Relaxed structures: AuCuV2S4

In AuCuV2S4, every S atom was replaced by Se or Te. Each began in the structure of AuCuV2S4, and the atoms and the lattice relaxed within its symmetry.

AuCuV2Se4 (P-6m2), held on the lattice of AuCuV2S4, relaxed in PBE (Quantum ESPRESSO):
{"group": "P-6m2", "cell": {"a": 3.213, "c": 14.904}, "sites": [["Au", "1c", "1/3", "2/3", 0], ["Cu", "1f", "2/3", "1/3", 0.5], ["Se", "2h", "1/3", "2/3", 0.1569], ["Se", "2i", "2/3", "1/3", 0.3559], ["V", "2g", 0, 0, 0.2558]]}
